Relaxed structures: BiVO4

In BiVO4, one V atom in 6 was replaced by Al or Ga. All runs used one cell of 36 atoms, in which the atoms and the lattice relaxed.

BiVO4 (I41/amd), relaxed in LDA (SIESTA):
{"group": "I4_1/amd", "origin": 2, "cell": {"a": 7.285, "c": 6.406}, "sites": [["Bi", "4a", 0, 0.25, 0.875], ["O", "16h", 0, 0.069, 0.2051], ["V", "4b", 0, 0.25, 0.375]]}

Al substituting for V in BiVO4 (I41/amd), 1 in 6, relaxed in r2SCAN (VASP):
{"group": "I-4m2", "cell": {"a": 7.216, "c": 19.445}, "sites": [["Al", "2b", 0, 0, 0.5], ["Bi", "2a", 0, 0, 0], ["Bi", "2c", 0, 0.5, 0.25], ["Bi", "4e", 0, 0, 0.3424], ["Bi", "4f", 0, 0.5, 0.5831], ["O", "8i", 0, 0.1803, 0.5628], ["O", "8i", 0, 0.1843, 0.2208], ["O", "8i", 0, 0.1844, 0.8908], ["O", "8i", 0, 0.3177, 0.3598], ["O", "8i", 0, 0.3179, 0.6931], ["O", "8i", 0, 0.3183, 0.0267], ["V", "2d", 0, 0.5, 0.75], ["V", "4e", 0, 0, 0.1664], ["V", "4f", 0, 0.5, 0.0834]]}

Al substituting for V in BiVO4 (I41/amd), 1 in 6, relaxed in PBEsol (VASP):
{"group": "I-4m2", "cell": {"a": 7.211, "c": 19.33}, "sites": [["Al", "2b", 0, 0, 0.5], ["Bi", "2a", 0, 0, 0], ["Bi", "2c", 0, 0.5, 0.25], ["Bi", "4e", 0, 0, 0.3415], ["Bi", "4f", 0, 0.5, 0.583], ["O", "8i", 0, 0.1807, 0.5635], ["O", "8i", 0, 0.184, 0.2214], ["O", "8i", 0, 0.1842, 0.8909], ["O", "8i", 0, 0.3177, 0.693], ["O", "8i", 0, 0.3178, 0.3593], ["O", "8i", 0, 0.3181, 0.0266], ["V", "2d", 0, 0.5, 0.75], ["V", "4e", 0, 0, 0.1664], ["V", "4f", 0, 0.5, 0.0835]]}

Al substituting for V in BiVO4 (I41/amd), 1 in 6, relaxed in BEEF-vdW (VASP):
{"group": "I-4m2", "cell": {"a": 7.334, "c": 19.712}, "sites": [["Al", "2c", 0, 0.5, 0.25], ["Bi", "2a", 0, 0, 0], ["Bi", "2d", 0, 0.5, 0.75], ["Bi", "4e", 0, 0, 0.333], ["Bi", "4f", 0, 0.5, 0.093], ["O", "8i", 0, 0.1811, 0.4435], ["O", "8i", 0, 0.1811, 0.7773], ["O", "8i", 0, 0.1814, 0.1101], ["O", "8i", 0, 0.3159, 0.9699], ["O", "8i", 0, 0.3167, 0.6407], ["O", "8i", 0, 0.3212, 0.3127], ["V", "2b", 0, 0, 0.5], ["V", "4e", 0, 0, 0.1665], ["V", "4f", 0, 0.5, 0.5838]]}

Al substituting for V in BiVO4 (I41/amd), 1 in 6, relaxed in LDA (SIESTA):
{"group": "I-4m2", "cell": {"a": 7.195, "c": 19.315}, "sites": [["Al", "2c", 0, 0.5, 0.25], ["Bi", "2a", 0, 0, 0], ["Bi", "2d", 0, 0.5, 0.75], ["Bi", "4e", 0, 0, 0.3325], ["Bi", "4f", 0, 0.5, 0.0896], ["O", "8i", 0, 0.1812, 0.1091], ["O", "8i", 0, 0.1816, 0.7769], ["O", "8i", 0, 0.182, 0.4432], ["O", "8i", 0, 0.3165, 0.6405], ["O", "8i", 0, 0.3175, 0.9721], ["O", "8i", 0, 0.3193, 0.3135], ["V", "2b", 0, 0, 0.5], ["V", "4e", 0, 0, 0.1663], ["V", "4f", 0, 0.5, 0.5834]]}

Ga substituting for V in BiVO4 (I41/amd), 1 in 6, relaxed in r2SCAN (VASP):
{"group": "I-4m2", "cell": {"a": 7.224, "c": 19.518}, "sites": [["Bi", "2a", 0, 0, 0], ["Bi", "2d", 0, 0.5, 0.75], ["Bi", "4e", 0, 0, 0.3336], ["Bi", "4f", 0, 0.5, 0.0899], ["Ga", "2c", 0, 0.5, 0.25], ["O", "8i", 0, 0.1812, 0.7766], ["O", "8i", 0, 0.1821, 0.4436], ["O", "8i", 0, 0.1822, 0.11], ["O", "8i", 0, 0.3156, 0.6406], ["O", "8i", 0, 0.3157, 0.3163], ["O", "8i", 0, 0.3163, 0.9707], ["V", "2b", 0, 0, 0.5], ["V", "4e", 0, 0, 0.1665], ["V", "4f", 0, 0.5, 0.5839]]}

Ga substituting for V in BiVO4 (I41/amd), 1 in 6, relaxed in PBEsol (VASP):
{"group": "I-4m2", "cell": {"a": 7.221, "c": 19.392}, "sites": [["Bi", "2a", 0, 0, 0], ["Bi", "2d", 0, 0.5, 0.75], ["Bi", "4e", 0, 0, 0.3333], ["Bi", "4f", 0, 0.5, 0.0891], ["Ga", "2c", 0, 0.5, 0.25], ["O", "8i", 0, 0.1813, 0.7765], ["O", "8i", 0, 0.1821, 0.1094], ["O", "8i", 0, 0.1824, 0.4434], ["O", "8i", 0, 0.3159, 0.6408], ["O", "8i", 0, 0.3159, 0.3167], ["O", "8i", 0, 0.3167, 0.9714], ["V", "2b", 0, 0, 0.5], ["V", "4e", 0, 0, 0.1663], ["V", "4f", 0, 0.5, 0.5838]]}

Ga substituting for V in BiVO4 (I41/amd), 1 in 6, relaxed in BEEF-vdW (VASP):
{"group": "I-4m2", "cell": {"a": 7.343, "c": 19.784}, "sites": [["Bi", "2a", 0, 0, 0], ["Bi", "2c", 0, 0.5, 0.25], ["Bi", "4e", 0, 0, 0.3404], ["Bi", "4f", 0, 0.5, 0.5835], ["Ga", "2b", 0, 0, 0.5], ["O", "8i", 0, 0.1832, 0.5663], ["O", "8i", 0, 0.1832, 0.8904], ["O", "8i", 0, 0.1833, 0.2201], ["O", "8i", 0, 0.3187, 0.6941], ["O", "8i", 0, 0.3188, 0.3602], ["O", "8i", 0, 0.3194, 0.0272], ["V", "2d", 0, 0.5, 0.75], ["V", "4e", 0, 0, 0.1661], ["V", "4f", 0, 0.5, 0.0836]]}

Ga substituting for V in BiVO4 (I41/amd), 1 in 6, relaxed in LDA (SIESTA):
{"group": "I-4m2", "cell": {"a": 7.209, "c": 19.372}, "sites": [["Bi", "2a", 0, 0, 0], ["Bi", "2c", 0, 0.5, 0.25], ["Bi", "4e", 0, 0, 0.3374], ["Bi", "4f", 0, 0.5, 0.5828], ["Ga", "2b", 0, 0, 0.5], ["O", "8i", 0, 0.1821, 0.2219], ["O", "8i", 0, 0.1832, 0.8906], ["O", "8i", 0, 0.1839, 0.5668], ["O", "8i", 0, 0.3181, 0.6936], ["O", "8i", 0, 0.3189, 0.3591], ["O", "8i", 0, 0.3191, 0.0269], ["V", "2d", 0, 0.5, 0.75], ["V", "4e", 0, 0, 0.1662], ["V", "4f", 0, 0.5, 0.0839]]}
